Relaxed structures: Ti3In

One point defect at a time was put into Ti3In: In-on-Ti antisite; In vacancy. The perfect cell has 32 atoms. Its lattice was held, and the atoms relaxed.

A neutral In-on-Ti antisite in Ti3In (Pm-3n), 32-atom cell, relaxed in r2SCAN:
{"group": "I-4m2", "cell": {"a": 10.467, "c": 10.467}, "sites": [["In", "2a", 0, 0, 0], ["In", "8i", 0, 0.2507, 0.3762], ["In", "8i", 0, 0.2526, 0.8705], ["Ti", "2b", 0, 0, 0.5], ["Ti", "2c", 0, 0.5, 0.25], ["Ti", "2d", 0, 0.5, 0.75], ["Ti", "4e", 0, 0, 0.2633], ["Ti", "4f", 0, 0.5, 0.501], ["Ti", "16j", 0.1242, 0.2521, 0.1261], ["Ti", "16j", 0.127, 0.2502, 0.6255]]}

A neutral In-on-Ti antisite in Ti3In (Pm-3n), 32-atom cell, relaxed in PBEsol:
{"group": "I-4m2", "cell": {"a": 10.359, "c": 10.359}, "sites": [["In", "2a", 0, 0, 0], ["In", "8i", 0, 0.251, 0.3765], ["In", "8i", 0, 0.2523, 0.8705], ["Ti", "2b", 0, 0, 0.5], ["Ti", "2c", 0, 0.5, 0.25], ["Ti", "2d", 0, 0.5, 0.75], ["Ti", "4e", 0, 0, 0.2648], ["Ti", "4f", 0, 0.5, 0.5015], ["Ti", "16j", 0.124, 0.252, 0.1262], ["Ti", "16j", 0.1271, 0.2502, 0.6255]]}

A neutral In vacancy in Ti3In (Pm-3n), 32-atom cell, relaxed in r2SCAN:
{"group": "Im-3", "cell": {"a": 10.467}, "sites": [["In", "6b", 0, 0, 0.5], ["In", "8c", 0.25, 0.25, 0.25], ["Ti", "24g", 0, 0.2469, 0.1231], ["Ti", "24g", 0, 0.2511, 0.3735]]}

A neutral In vacancy in Ti3In (Pm-3n), 32-atom cell, relaxed in PBEsol:
{"group": "Im-3", "cell": {"a": 10.359}, "sites": [["In", "6b", 0, 0, 0.5], ["In", "8c", 0.25, 0.25, 0.25], ["Ti", "24g", 0, 0.2458, 0.1231], ["Ti", "24g", 0, 0.2511, 0.3737]]}
